Relaxed structures: Mg2Cd2TeSe3

The Mg and Cd atoms of Mg2Cd2TeSe3 were arranged in different patterns on the sites that they share. All patterns used one cell of 16 atoms with 8 of these sites, and the atoms and the lattice relaxed.

Mg2Cd2TeSe3 (P1), relaxed in HSE06:
16
Lattice="3.0702 3.0807 -6.1541 3.0898 3.0807 6.1639 6.1613 -6.1627 0.0097" pbc="T T T"
Se 7.752 -1.547 -4.606
Se 4.555 1.534 -4.613
Te 4.618 -1.468 -1.533
Te 10.779 -1.468 -1.523
Se 1.537 1.466 -1.537
Se 7.698 1.465 -1.528
Cd 3.026 3.01 0.041
Mg 0.092 0.077 0.083
Mg 6.252 0.077 0.092
Cd 9.186 3.01 0.051
Se 4.681 1.534 1.548
Se 7.645 -1.547 1.551
Mg 6.074 -3.004 3.007
Cd 3.14 -0.071 3.048
Mg 6.074 3.158 3.007
Cd 9.3 -0.071 3.057

Mg2Cd2TeSe3 (P1), relaxed in PBEsol:
16
Lattice="3.0533 3.0587 -6.1205 3.0607 3.0587 6.1242 6.1162 -6.1195 0.0037" pbc="T T T"
Se 7.68 -1.542 -4.586
Se 4.544 1.517 -4.59
Te 4.586 -1.467 -1.528
Te 10.701 -1.468 -1.524
Se 1.527 1.468 -1.53
Se 7.642 1.467 -1.526
Cd 3.006 2.989 0.036
Cd 9.121 2.988 0.039
Mg 0.096 0.08 0.087
Mg 6.211 0.079 0.091
Se 7.606 -1.543 1.534
Se 4.626 1.518 1.534
Mg 6.022 -2.98 2.979
Cd 3.111 -0.07 3.029
Cd 9.226 -0.072 3.033
Mg 6.021 3.138 2.979

Mg2Cd2TeSe3 (P1), relaxed in r2SCAN:
16
Lattice="3.0651 3.0775 -6.146 3.0879 3.0776 6.1574 6.1542 -6.1563 0.0113" pbc="T T T"
Se 7.743 -1.546 -4.599
Se 4.547 1.532 -4.606
Te 4.613 -1.464 -1.53
Te 10.766 -1.465 -1.518
Se 1.535 1.463 -1.535
Se 7.689 1.462 -1.524
Cd 3.023 3.006 0.043
Mg 0.094 0.079 0.085
Mg 6.248 0.078 0.096
Cd 9.176 3.005 0.054
Se 4.678 1.532 1.547
Se 7.635 -1.546 1.551
Mg 6.065 -3 3.003
Cd 3.136 -0.072 3.044
Mg 6.065 3.156 3.003
Cd 9.29 -0.073 3.056

Mg2Cd2TeSe3 (Fmm2), relaxed in HSE06:
{"group": "Fmm2", "cell": {"a": 8.731, "b": 8.75, "c": 12.249}, "sites": [["Cd", "8d", 0.24, 0, 0.2389], ["Mg", "8c", 0, 0.2364, 0.4989], ["Se", "4a", 0, 0, 0.373], ["Se", "8b", 0.25, 0.25, 0.1132], ["Te", "4a", 0, 0, 0.873]]}

Mg2Cd2TeSe3 (Fmm2), relaxed in PBEsol:
{"group": "Fmm2", "cell": {"a": 8.689, "b": 8.692, "c": 12.136}, "sites": [["Cd", "8d", 0.2402, 0, 0.2389], ["Mg", "8c", 0, 0.2359, 0.4991], ["Se", "4a", 0, 0, 0.3715], ["Se", "8b", 0.25, 0.25, 0.1141], ["Te", "4a", 0, 0, 0.8723]]}

Mg2Cd2TeSe3 (Fmm2), relaxed in r2SCAN:
{"group": "Fmm2", "cell": {"a": 8.721, "b": 8.744, "c": 12.23}, "sites": [["Cd", "8d", 0.2397, 0, 0.7518], ["Mg", "8c", 0, 0.2362, 0.012], ["Se", "4a", 0, 0, 0.8863], ["Se", "8b", 0.25, 0.25, 0.1261], ["Te", "4a", 0, 0, 0.386]]}

Mg2Cd2TeSe3 (Pm), relaxed in HSE06:
{"group": "Pm", "cell": {"a": 7.532, "b": 8.726, "c": 7.549, "beta": 109.41}, "sites": [["Cd", "1a", 0.4869, 0, 0.4928], ["Cd", "1b", 0.9842, 0.5, 0.9903], ["Cd", "2c", 0.502, 0.2394, 0.9926], ["Mg", "1a", 0.0028, 0, 0.0166], ["Mg", "1b", 0.5084, 0.5, 0.5218], ["Mg", "2c", 0.0027, 0.2632, 0.4927], ["Se", "1a", 0.3643, 0, 0.1197], ["Se", "1b", 0.8709, 0.5, 0.6155], ["Se", "2c", 0.3687, 0.2552, 0.6183], ["Se", "2c", 0.8779, 0.2458, 0.128], ["Te", "1a", 0.8816, 0, 0.6265], ["Te", "1b", 0.3777, 0.5, 0.1329]]}

Mg2Cd2TeSe3 (Pm), relaxed in PBEsol:
{"group": "Pm", "cell": {"a": 7.485, "b": 8.669, "c": 7.491, "beta": 109.44}, "sites": [["Cd", "1a", 0.4873, 0, 0.4925], ["Cd", "1b", 0.9847, 0.5, 0.9907], ["Cd", "2c", 0.5014, 0.2395, 0.9927], ["Mg", "1a", 0.0021, 0, 0.0165], ["Mg", "1b", 0.5094, 0.5, 0.5242], ["Mg", "2c", 0.0028, 0.2635, 0.4922], ["Se", "1a", 0.3654, 0, 0.1198], ["Se", "1b", 0.8721, 0.5, 0.6172], ["Se", "2c", 0.3696, 0.2535, 0.619], ["Se", "2c", 0.8762, 0.2472, 0.1262], ["Te", "1a", 0.8806, 0, 0.6253], ["Te", "1b", 0.3775, 0.5, 0.1327]]}

Mg2Cd2TeSe3 (Pm), relaxed in r2SCAN:
{"group": "Pm", "cell": {"a": 7.523, "b": 8.716, "c": 7.541, "beta": 109.4}, "sites": [["Cd", "1a", 0.4868, 0, 0.4929], ["Cd", "1b", 0.9839, 0.5, 0.9901], ["Cd", "2c", 0.5022, 0.2391, 0.9923], ["Mg", "1a", 0.0026, 0, 0.0168], ["Mg", "1b", 0.5087, 0.5, 0.5223], ["Mg", "2c", 0.0026, 0.2633, 0.4927], ["Se", "1a", 0.364, 0, 0.1196], ["Se", "1b", 0.8708, 0.5, 0.6153], ["Se", "2c", 0.3684, 0.2554, 0.618], ["Se", "2c", 0.8782, 0.2457, 0.1284], ["Te", "1a", 0.8816, 0, 0.6267], ["Te", "1b", 0.378, 0.5, 0.1328]]}

Mg2Cd2TeSe3 (Cm), relaxed in HSE06:
{"group": "Cm", "cell": {"a": 12.297, "b": 8.732, "c": 8.713, "beta": 90.01}, "sites": [["Cd", "2a", 0.4972, 0, 0.2304], ["Cd", "2a", 0.499, 0.5, 0.2507], ["Cd", "4b", 0.2558, 0.2402, 0.4979], ["Mg", "2a", 0.4938, 0, 0.762], ["Mg", "2a", 0.4953, 0.5, 0.7344], ["Mg", "4b", 0.2563, 0.2638, 0.9925], ["Se", "2a", 0.1231, 0, 0.5005], ["Se", "2a", 0.1297, 0.5, 0.988], ["Se", "4b", 0.3729, 0.2507, 0.2397], ["Se", "4b", 0.38, 0.2507, 0.751], ["Te", "2a", 0.1218, 0.5, 0.5], ["Te", "2a", 0.1309, 0, 0.9885]]}

Mg2Cd2TeSe3 (Cm), relaxed in PBEsol:
{"group": "Cm", "cell": {"a": 12.21, "b": 8.68, "c": 8.649, "beta": 90.01}, "sites": [["Cd", "2a", 0.4971, 0, 0.2315], ["Cd", "2a", 0.4994, 0.5, 0.251], ["Cd", "4b", 0.2559, 0.2405, 0.4972], ["Mg", "2a", 0.4929, 0, 0.7619], ["Mg", "2a", 0.495, 0.5, 0.7324], ["Mg", "4b", 0.2562, 0.2642, 0.9936], ["Se", "2a", 0.1245, 0, 0.4987], ["Se", "2a", 0.1286, 0.5, 0.9892], ["Se", "4b", 0.374, 0.2509, 0.2412], ["Se", "4b", 0.3791, 0.251, 0.7498], ["Te", "2a", 0.1225, 0.5, 0.4996], ["Te", "2a", 0.1303, 0, 0.9887]]}

Mg2Cd2TeSe3 (Cm), relaxed in r2SCAN:
{"group": "Cm", "cell": {"a": 12.283, "b": 8.721, "c": 8.705, "beta": 90.01}, "sites": [["Cd", "2a", 0.4974, 0, 0.2301], ["Cd", "2a", 0.4991, 0.5, 0.2512], ["Cd", "4b", 0.2562, 0.2399, 0.4978], ["Mg", "2a", 0.4936, 0, 0.762], ["Mg", "2a", 0.4948, 0.5, 0.7343], ["Mg", "4b", 0.2562, 0.2639, 0.9926], ["Se", "2a", 0.123, 0, 0.5009], ["Se", "2a", 0.1298, 0.5, 0.9875], ["Se", "4b", 0.3729, 0.2507, 0.2395], ["Se", "4b", 0.38, 0.2507, 0.7513], ["Te", "2a", 0.122, 0.5, 0.4998], ["Te", "2a", 0.1307, 0, 0.9886]]}
